Relaxed structures: ZrN

The crystal structure of ZrN was changed from rocksalt to NiAs type or zinc blende. The composition was held, and the atoms and the lattice relaxed within each structure's symmetry.

ZrN (P63/mmc), relaxed in LDA (VASP):
{"group": "P6_3/mmc", "cell": {"a": 3.153, "c": 5.614}, "sites": [["N", "2c", "1/3", "2/3", 0.25], ["Zr", "2a", 0, 0, 0]]}
